Relaxed structures: Cd2HgSSe2

Films of Cd2HgSSe2 with (010) faces were cut to different thicknesses. Each has the bulk's composition, and bare surfaces. Indices refer to the conventional cell of the ordered crystal (Cmc21). The in-plane lattice was held at the bulk's, and all atoms relaxed.

The (010) surface of Cd2HgSSe2 (Cmc21), 3.7 Å film, relaxed in HSE06:
12
Lattice="7.004 0 0 0 12.8816 0 0 0 14.3467" pbc="T T F"
Se 1.115 4.275 6.196
Se 1.115 8.606 6.196
S 1.099 0 6.452
Hg 6.866 6.441 6.926
Cd 6.938 2.117 7.027
Cd 6.938 10.765 7.027
Cd 3.436 4.324 7.319
Cd 3.436 8.557 7.319
Hg 3.364 0 7.42
S 4.601 6.441 7.895
Se 4.617 2.165 8.151
Se 4.617 10.716 8.151

The (010) surface of Cd2HgSSe2 (Cmc21), 3.7 Å film, relaxed in PBEsol:
12
Lattice="6.9439 0 0 0 12.7526 0 0 0 14.3467" pbc="T T F"
Se 1.112 4.235 6.183
Se 1.112 8.518 6.183
S 1.087 0 6.399
Hg 6.796 6.376 6.945
Cd 6.878 2.094 7.019
Cd 6.878 10.659 7.019
Cd 3.406 4.282 7.328
Cd 3.406 8.47 7.328
Hg 3.324 0 7.402
S 4.559 6.376 7.948
Se 4.584 2.142 8.164
Se 4.584 10.611 8.164

The (010) surface of Cd2HgSSe2 (Cmc21), 3.7 Å film, relaxed in r2SCAN:
12
Lattice="7.0039 0 0 0 12.866 0 0 0 14.3467" pbc="T T F"
Se 1.119 4.271 6.191
Se 1.119 8.595 6.191
S 1.093 0 6.416
Hg 6.859 6.433 6.946
Cd 6.94 2.115 7.026
Cd 6.94 10.751 7.026
Cd 3.438 4.318 7.321
Cd 3.438 8.548 7.321
Hg 3.357 0 7.401
S 4.595 6.433 7.93
Se 4.621 2.162 8.155
Se 4.621 10.704 8.155

The (010) surface of Cd2HgSSe2 (Cmc21), 7.4 Å film, relaxed in HSE06:
24
Lattice="7.004 0 0 0 12.8816 0 0 0 18.0271" pbc="T T F"
Se 1.001 4.26 6.227
Se 1.001 8.622 6.227
S 0.955 0 6.355
Hg 3.231 0 7.163
Cd 3.335 4.406 7.247
Cd 3.335 8.476 7.247
Hg 0.092 6.441 7.327
Cd 0.25 2.107 7.542
Cd 0.25 10.775 7.542
Se 4.559 2.157 7.879
Se 4.559 10.725 7.879
S 4.562 6.441 7.988
S 1.06 6.441 10.039
Se 1.057 2.157 10.148
Se 1.057 10.725 10.148
Cd 3.752 2.107 10.486
Cd 3.752 10.775 10.486
Hg 3.594 6.441 10.7
Cd 6.837 4.406 10.78
Cd 6.837 8.476 10.78
Hg 6.733 0 10.864
S 4.457 0 11.672
Se 4.503 4.26 11.8
Se 4.503 8.622 11.8

The (010) surface of Cd2HgSSe2 (Cmc21), 7.4 Å film, relaxed in PBEsol:
24
Lattice="6.9439 0 0 0 12.7526 0 0 0 18.0271" pbc="T T F"
Se 0.955 4.232 6.259
Se 0.955 8.521 6.259
S 0.924 0 6.356
Hg 3.179 0 7.199
Cd 3.275 4.334 7.275
Cd 3.275 8.418 7.275
Hg 0.194 6.376 7.539
Cd 0.277 2.084 7.578
Cd 0.277 10.668 7.578
Se 4.539 2.131 7.882
Se 4.539 10.621 7.882
S 4.507 6.376 7.954
Se 1.067 2.131 10.145
S 1.035 6.376 10.073
Se 1.067 10.621 10.145
Cd 3.749 2.084 10.449
Cd 3.749 10.668 10.449
Hg 3.665 6.376 10.488
Hg 6.65 0 10.828
Cd 6.747 4.334 10.752
Cd 6.747 8.418 10.752
S 4.396 0 11.671
Se 4.427 4.232 11.768
Se 4.427 8.521 11.768

The (010) surface of Cd2HgSSe2 (Cmc21), 7.4 Å film, relaxed in r2SCAN:
24
Lattice="7.0039 0 0 0 12.866 0 0 0 18.0271" pbc="T T F"
Se 1.002 4.244 6.223
Se 1.002 8.622 6.223
S 0.936 0 6.347
Hg 3.206 0 7.187
Cd 3.316 4.404 7.286
Hg 0.119 6.433 7.341
Cd 3.316 8.462 7.286
Cd 0.262 2.103 7.561
Cd 0.262 10.763 7.561
Se 4.57 2.157 7.875
Se 4.57 10.709 7.875
S 4.567 6.433 8.006
S 1.065 6.433 10.021
Se 1.068 2.157 10.152
Se 1.068 10.709 10.152
Cd 3.764 2.103 10.466
Cd 3.764 10.763 10.466
Cd 6.818 4.404 10.741
Hg 3.621 6.433 10.686
Cd 6.818 8.462 10.741
Hg 6.708 0 10.841
S 4.438 0 11.68
Se 4.504 4.244 11.805
Se 4.504 8.622 11.805

The (010) surface of Cd2HgSSe2 (Cmc21), 11.0 Å film, relaxed in HSE06:
36
Lattice="7.004 0 0 0 12.8816 0 0 0 21.7074" pbc="T T F"
S 0.883 0 6.349
Se 0.916 4.273 6.256
Se 0.916 8.608 6.256
Hg 3.167 0 7.107
Cd 3.29 4.365 7.167
Cd 3.29 8.517 7.167
Hg 0.18 6.441 7.53
Cd 0.217 2.104 7.573
Cd 0.217 10.777 7.573
Se 4.523 2.138 7.825
S 4.507 6.441 7.849
Se 4.523 10.744 7.825
S 1.007 6.441 10.093
Se 1.037 2.143 10.151
Se 1.037 10.739 10.151
Hg 3.573 6.441 10.322
Cd 3.705 2.067 10.391
Cd 3.705 10.814 10.391
Cd 0.203 4.374 11.317
Cd 0.203 8.508 11.317
Hg 0.071 0 11.385
S 4.509 0 11.615
Se 4.539 4.298 11.557
Se 4.539 8.584 11.557
S 1.005 0 13.858
Se 1.021 4.303 13.882
Se 1.021 8.579 13.882
Cd 3.719 4.337 14.135
Cd 3.719 8.545 14.135
Hg 3.682 0 14.178
Cd 6.792 2.076 14.54
Cd 6.792 10.806 14.54
Hg 6.669 6.441 14.6
S 4.385 6.441 15.359
Se 4.418 2.168 15.451
Se 4.418 10.714 15.451

The (010) surface of Cd2HgSSe2 (Cmc21), 11.0 Å film, relaxed in PBEsol:
36
Lattice="6.9439 0 0 0 12.7526 0 0 0 21.7074" pbc="T T F"
Se 0.901 4.23 6.286
Se 0.901 8.523 6.286
S 0.859 0 6.366
Hg 3.119 0 7.176
Cd 3.241 4.319 7.243
Cd 3.241 8.433 7.243
Cd 0.233 2.081 7.611
Hg 0.192 6.376 7.597
Cd 0.233 10.671 7.611
Se 4.501 2.118 7.859
S 4.484 6.376 7.871
Se 4.501 10.634 7.859
S 0.99 6.376 10.104
Se 1.03 2.121 10.156
Se 1.03 10.632 10.156
Hg 3.54 6.376 10.302
Cd 3.673 2.051 10.388
Cd 3.673 10.702 10.388
Cd 0.201 4.326 11.32
Cd 0.201 8.427 11.32
Hg 0.068 0 11.405
S 4.462 0 11.603
Se 4.502 4.256 11.551
Se 4.502 8.497 11.551
S 1.012 0 13.836
Se 1.029 4.258 13.848
Se 1.029 8.494 13.848
Hg 3.664 0 14.11
Cd 3.705 4.295 14.097
Cd 3.705 8.458 14.097
Cd 6.713 2.057 14.464
Hg 6.591 6.376 14.532
Cd 6.713 10.696 14.464
S 4.331 6.376 15.341
Se 4.373 2.147 15.422
Se 4.373 10.606 15.422

The (010) surface of Cd2HgSSe2 (Cmc21), 11.0 Å film, relaxed in r2SCAN:
36
Lattice="7.0039 0 0 0 12.866 0 0 0 21.7074" pbc="T T F"
Se 0.921 4.256 6.246
Se 0.921 8.61 6.246
S 0.863 0 6.339
Hg 3.138 0 7.138
Cd 3.276 4.361 7.209
Cd 3.276 8.505 7.209
Hg 0.192 6.433 7.516
Cd 0.221 2.102 7.581
Cd 0.221 10.764 7.581
Se 4.53 2.135 7.834
Se 4.53 10.731 7.834
S 4.517 6.433 7.854
Se 1.047 2.145 10.147
S 1.003 6.433 10.085
Se 1.047 10.721 10.147
Hg 3.569 6.433 10.328
Cd 3.712 2.063 10.391
Cd 3.712 10.803 10.391
Cd 0.21 4.37 11.317
Cd 0.21 8.496 11.317
Hg 0.067 0 11.379
S 4.505 0 11.622
Se 4.549 4.288 11.561
Se 4.549 8.578 11.561
S 1.015 0 13.853
Se 1.029 4.298 13.873
Se 1.029 8.568 13.873
Cd 3.722 4.331 14.126
Cd 3.722 8.535 14.126
Hg 3.693 0 14.191
Cd 6.777 2.072 14.498
Cd 6.777 10.794 14.498
Hg 6.64 6.433 14.569
S 4.365 6.433 15.369
Se 4.423 2.177 15.462
Se 4.423 10.689 15.462
